Tetragonal MgPd6Ga from first principles

This crystal was derived from MgPt6Ga (P4/mmm) by replacing Pt by Pd.

How was it computed?
Our DFT code relaxed the cell in PBEsol, with our DFT code's soft PAW datasets, plane waves to 420 eV, Gaussian smearing of 0.1 eV. That geometry also served for TASK (VASP). A copy was also relaxed with the hybrid HSE06 (our DFT code) and the machine-learned potential MACE-MPA-0.

Computing times, on virtual CPUs of a shared AMD EPYC server
Method | k-points | One run
PBEsol (our DFT code) | 9×9×5 | 38 s on 1 CPU
TASK (VASP) | 9×9×5 | not given
r2SCAN (GPAW) | 9×9×5 | not given
MN12-SX (VASP) | 8×8×4 | not given
HSE06 (our DFT code) | 7×7×4 | 42 s on 4 CPUs
MACE-MPA-0 | n/a | under 1 s on 1 CPU
PBEsol+DMFT (w2dynamics) | 10×10×6 | not given
One run is the wall time to compute the 8-atom cell from scratch, at fixed geometry with those k-points, plus any analysis of its bands, orbitals and charges, which differs between methods. MN12-SX (VASP) takes its exact exchange from every second k-point along each axis. DMFT's k-points and times are for primitive cells, which can have fewer atoms, and one run covers its bands and all the iterations of its loop.

HSE06 tends to make a metal's bands too wide and its moments too large, so a GGA is often nearer to measurement. TASK is a meta-GGA for band gaps, whose exchange depends strongly on the kinetic energy density, with LDA correlation. The density of states is a broadened average over interpolated bands, and can be 20% or more from the value at the Fermi level itself.

Where are the atoms?
The crystal is tetragonal (P4/mmm). Its primitive cell in extended XYZ format, in Å:
8
Lattice="3.8881 0 0 0 3.8881 0 0 0 7.7425" pbc="T T T"
Mg 0 0 0
Ga 0 0 3.871
Pd 1.944 1.944 0
Pd 1.944 1.944 3.871
Pd 0 1.944 1.984
Pd 0 1.944 5.759
Pd 1.944 0 1.984
Pd 1.944 0 5.759

What is known of its stability?
At 0 K, PBEsol finds no imaginary vibration at the zone centre, though HSE06 finds almost no stiffness against one strain.

What does the calculation predict?
Formation energy (eV/atom): PBEsol gives −0.460, HSE06 gives −0.587, MACE-MPA-0 gives −0.464
Volume per atom (Å³): PBEsol gives 14.63, HSE06 gives 15.02, MACE-MPA-0 gives 15.59
Bulk modulus (GPa): PBEsol gives 168, MACE-MPA-0 gives 122
Density of states at E_F (states/eV per atom): PBEsol gives 0.96, HSE06 gives 0.60, TASK gives 0.85
Shear modulus (GPa): PBEsol gives 45, MACE-MPA-0 gives 38
Debye temperature from elasticity (K): PBEsol gives 287, MACE-MPA-0 gives 265

It has no band gap in PBEsol, and the states at the Fermi level are mainly Pd d. It has none in MN12-SX or HSE06 either. Dynamical mean-field theory (PBEsol+DMFT in w2dynamics; U = 5.1 eV and J = 0.7 eV on Pd d) describes the paramagnet at 600 K. Such results depend on U and J. The paramagnet is a Fermi liquid. It has a mass enhancement of 1.1 and no large unscreened d moment.